Relaxed structures: Ba4Ti3O10

In Ba4Ti3O10, one O atom in 20 (site 2 of 4) was replaced by H, P or S. All runs used one cell of 34 atoms, in which the atoms and the lattice relaxed.

Ba4Ti3O10 (Fmm2), relaxed in r2SCAN:
{"group": "Fmm2", "cell": {"a": 5.7, "b": 29.171, "c": 5.721}, "sites": [["Ba", "8c", 0, 0.0677, 0.0007], ["Ba", "8c", 0, 0.2015, 0.0021], ["O", "8c", 0, 0.068, 0.5164], ["O", "8c", 0, 0.2035, 0.5155], ["O", "8d", 0.244, 0, 0.2696], ["O", "16e", 0.2447, 0.1369, 0.2673], ["Ti", "4a", 0, 0, 0.4861], ["Ti", "8c", 0, 0.1374, 0.4884]]}

Ba4Ti3O10 (Fmm2), relaxed in PBEsol:
{"group": "Fmm2", "cell": {"a": 5.647, "b": 28.994, "c": 5.659}, "sites": [["Ba", "8c", 0, 0.0677, 0.0019], ["Ba", "8c", 0, 0.2015, 0.0034], ["O", "8c", 0, 0.0682, 0.5152], ["O", "8c", 0, 0.2042, 0.5144], ["O", "8d", 0.2462, 0, 0.2673], ["O", "16e", 0.2468, 0.1371, 0.265], ["Ti", "4a", 0, 0, 0.4901], ["Ti", "8c", 0, 0.1377, 0.4931]]}

H substituting for O (site 2 of 4) in Ba4Ti3O10 (Fmm2), 1 in 20, spin-polarized, relaxed in r2SCAN:
34
Lattice="5.663 0 0 0 -0.0001 -5.6634 0 14.7737 -2.8319" pbc="T T T"
Ti 2.832 14.666 -8.448
O 1.419 10.732 -7.033
O 4.244 10.732 -7.033
Ba 0 1.956 -5.616
O 2.832 2.038 -5.616
Ti 2.832 3.852 -5.616
Ba 0 5.909 -5.616
H 2.832 6.135 -5.616
O 0 8.763 -5.617
Ba 2.832 8.911 -5.617
Ti 0 10.707 -5.617
O 0 12.784 -5.617
Ba 2.832 12.77 -5.617
Ti 0 14.731 -5.617
O 1.418 0.006 -4.203
O 4.245 0.006 -4.203
O 1.442 4.1 -4.227
O 4.221 4.1 -4.227
O 1.419 10.732 -4.2
O 4.244 10.732 -4.2
Ba 2.832 1.957 -2.785
O 0 2.083 -2.785
Ti 0 4.05 -2.785
Ba 2.832 5.906 -2.785
O 0 6.026 -2.785
Ba 0 8.814 -2.785
O 2.832 8.753 -2.785
Ti 2.832 10.682 -2.785
Ba 0 12.756 -2.785
O 2.832 12.776 -2.785
O 1.418 0.006 -1.366
O 4.245 0.006 -1.366
O 1.442 4.1 -1.343
O 4.221 4.1 -1.343

H substituting for O (site 2 of 4) in Ba4Ti3O10 (Fmm2), 1 in 20, spin-polarized, relaxed in PBEsol:
34
Lattice="5.6244 0 0 0 0 -5.6246 0 14.6245 -2.8126" pbc="T T T"
Ti 2.812 14.53 -8.391
O 1.409 10.615 -6.985
O 4.215 10.615 -6.985
Ba 0 1.936 -5.578
O 2.812 2.016 -5.578
Ti 2.812 3.835 -5.578
Ba 0 5.868 -5.578
H 2.812 6.046 -5.578
O 0 8.641 -5.578
Ba 2.812 8.817 -5.578
Ti 0 10.6 -5.578
O 0 12.639 -5.578
Ba 2.812 12.639 -5.578
Ti 0 14.597 -5.579
O 1.408 0.008 -4.174
O 4.216 0.008 -4.174
O 1.429 4.068 -4.195
O 4.196 4.068 -4.195
O 1.409 10.615 -4.172
O 4.215 10.615 -4.172
Ba 2.812 1.937 -2.766
O 0 2.06 -2.766
Ti 0 4.027 -2.766
Ba 2.812 5.863 -2.766
O 0 5.985 -2.766
O 2.812 8.633 -2.766
Ba 0 8.729 -2.766
Ti 2.812 10.574 -2.766
Ba 0 12.626 -2.766
O 2.812 12.631 -2.766
O 1.408 0.008 -1.357
O 4.216 0.008 -1.357
O 1.429 4.068 -1.337
O 4.196 4.068 -1.337

P substituting for O (site 2 of 4) in Ba4Ti3O10 (Fmm2), 1 in 20, spin-polarized, relaxed in r2SCAN:
34
Lattice="5.6424 0 0 0 0.028 -5.632 0 17.0726 -2.9115" pbc="T T T"
O 1.4 12.978 -7.108
O 4.242 12.978 -7.108
O 1.404 17.077 -7.051
O 4.239 17.077 -7.051
Ti 0 12.874 -5.758
Ti 0 17.002 -5.768
Ba 2.821 10.909 -5.739
O 0 11.062 -5.716
Ba 2.821 14.977 -5.719
O 0 15.107 -5.678
Ba 0 1.976 -5.595
O 2.821 2.055 -5.557
Ti 2.821 3.84 -5.58
Ba 0 6.066 -5.559
P 2.821 7.646 -5.546
O 1.414 12.955 -4.274
O 4.229 12.955 -4.274
O 1.446 4.122 -4.154
O 4.197 4.122 -4.154
O 1.433 17.057 -4.219
O 4.209 17.057 -4.219
Ba 0 10.937 -2.935
O 2.821 11.017 -2.886
Ti 2.821 12.835 -2.935
Ba 0 14.97 -2.906
O 2.821 15.052 -2.866
Ti 2.821 16.892 -2.944
Ba 2.821 1.959 -2.764
Ti 0 4.102 -2.785
O 0 2.058 -2.735
O 0 5.936 -2.713
Ba 2.821 6.039 -2.725
O 1.458 4.11 -1.274
O 4.185 4.11 -1.274

P substituting for O (site 2 of 4) in Ba4Ti3O10 (Fmm2), 1 in 20, spin-polarized, relaxed in PBEsol:
34
Lattice="5.6026 0 0 0 0.0019 -5.6047 0 16.5663 -2.8209" pbc="T T T"
O 1.395 12.498 -6.986
O 4.208 12.498 -6.986
O 1.402 16.555 -6.952
O 4.201 16.555 -6.952
Ba 0 1.936 -5.571
Ti 2.801 3.804 -5.561
Ba 0 5.975 -5.556
Ba 2.801 10.493 -5.593
O 0 10.589 -5.579
Ti 0 12.416 -5.603
Ba 2.801 14.494 -5.598
O 0 14.593 -5.566
Ti 0 16.509 -5.645
O 2.801 2.014 -5.544
P 2.801 7.294 -5.547
O 1.428 4.06 -4.171
O 4.174 4.06 -4.171
O 1.399 12.494 -4.167
O 4.203 12.494 -4.167
O 1.417 16.551 -4.133
O 4.186 16.551 -4.133
Ba 2.801 1.935 -2.759
Ti 0 4.068 -2.765
Ba 0 10.526 -2.794
O 2.801 10.563 -2.774
Ti 2.801 12.383 -2.798
Ba 0 14.5 -2.797
O 2.801 14.56 -2.767
Ti 2.801 16.401 -2.835
O 0 2.001 -2.739
O 0 5.898 -2.74
Ba 2.801 5.975 -2.747
O 1.431 4.058 -1.31
O 4.171 4.058 -1.31

S substituting for O (site 2 of 4) in Ba4Ti3O10 (Fmm2), 1 in 20, relaxed in r2SCAN:
34
Lattice="5.6438 0 0 0 -0.0012 -5.6505 0 16.5772 -2.8229" pbc="T T T"
O 1.396 12.474 -7.003
O 4.248 12.474 -7.003
O 1.403 16.565 -6.974
O 4.241 16.565 -6.974
Ti 0 12.385 -5.682
Ti 0 16.506 -5.697
Ba 0 1.953 -5.63
O 2.822 2.026 -5.583
Ti 2.822 3.812 -5.631
Ba 0 6.034 -5.612
S 2.822 7.342 -5.583
Ba 2.822 10.429 -5.642
O 0 10.56 -5.597
Ba 2.822 14.483 -5.635
O 0 14.601 -5.587
O 1.437 4.094 -4.177
O 4.207 4.094 -4.177
O 1.416 12.471 -4.16
O 4.228 12.471 -4.16
O 1.436 16.559 -4.133
O 4.208 16.559 -4.133
Ti 2.822 12.361 -2.852
Ti 2.822 16.406 -2.863
O 0 2.038 -2.75
Ba 2.822 1.952 -2.787
Ti 0 4.09 -2.839
Ba 2.822 6.033 -2.761
Ba 0 10.479 -2.827
O 2.822 10.541 -2.772
Ba 0 14.492 -2.813
O 2.822 14.565 -2.764
O 0 5.927 -2.739
O 1.455 4.093 -1.278
O 4.189 4.093 -1.278

S substituting for O (site 2 of 4) in Ba4Ti3O10 (Fmm2), 1 in 20, relaxed in PBEsol:
34
Lattice="5.6037 0 0 0 0.0011 -5.6058 0 16.2984 -2.8072" pbc="T T T"
O 1.392 12.235 -6.965
O 4.212 12.235 -6.965
O 1.401 16.291 -6.937
O 4.203 16.291 -6.937
Ba 0 1.94 -5.576
Ti 2.802 3.802 -5.573
Ba 0 5.97 -5.561
Ba 2.802 10.225 -5.592
O 0 10.322 -5.559
Ti 0 12.151 -5.614
Ba 2.802 14.229 -5.589
O 0 14.329 -5.551
Ti 0 16.242 -5.635
O 2.802 2.013 -5.543
S 2.802 7.181 -5.545
O 1.428 4.061 -4.159
O 4.175 4.061 -4.159
O 1.4 12.232 -4.143
O 4.204 12.232 -4.143
O 1.417 16.286 -4.119
O 4.187 16.286 -4.119
Ba 2.802 1.939 -2.762
Ti 0 4.068 -2.785
Ba 0 10.274 -2.795
O 2.802 10.298 -2.757
Ti 2.802 12.12 -2.809
Ba 0 14.237 -2.788
O 2.802 14.296 -2.751
Ti 2.802 16.137 -2.825
O 0 2.01 -2.735
O 0 5.903 -2.73
Ba 2.802 5.97 -2.745
O 1.434 4.058 -1.295
O 4.17 4.058 -1.295
